Crystal record: HfTi2N2O (I4mm)

The starting structure is that of TiN (Fm-3m), with 1/3 of the Ti replaced by Hf and 1/3 of the N replaced by O in one ordered arrangement.

Method
PBEsol: plane-wave DFT (VASP), gave the structure
SevenNet-0: machine-learned potential, relaxed for itself

Computing times, on virtual CPUs of a shared server
Method | k-points | One run
PBEsol (VASP) | 12×12×12 | 3.5 min on 1 CPU
SevenNet-0 | n/a | under 1 s on 1 CPU
One run is the wall time to compute the 6-atom cell from scratch, at fixed geometry with those k-points, plus any analysis of its bands, orbitals and charges, which differs between methods.

The density of states is a broadened average over interpolated bands, and can be 20% or more from the value at the Fermi level itself.

Structure
The crystal is tetragonal (I4mm). Its primitive cell in extended XYZ format, in Å:
6
Lattice="0 -3.0688 0 -3.0688 0 0 1.5344 -1.5344 -6.4932" pbc="T T T"
N 0 -3.069 -2.222
N 0 -3.069 -6.459
O -1.534 -1.534 -4.307
Ti -1.534 -1.534 -6.457
Ti 0 -3.069 -4.464
Hf -1.534 -1.534 -2.064

Properties
Property | Method and value
Formation energy (eV/atom) | PBEsol gives −2.130, SevenNet-0 gives −1.989
Volume per atom (Å³) | PBEsol gives 10.19, SevenNet-0 gives 10.42
Bulk modulus (GPa) | PBEsol gives 264
Density of states at E_F (states/eV per atom) | PBEsol gives 0.46
Shear modulus (GPa) | PBEsol gives 134
Debye temperature from elasticity (K) | PBEsol gives 604

It has no band gap in PBEsol, and the states at the Fermi level are mainly Ti d.

Stability
At 0 K, SevenNet-0 finds almost no stiffness against one strain.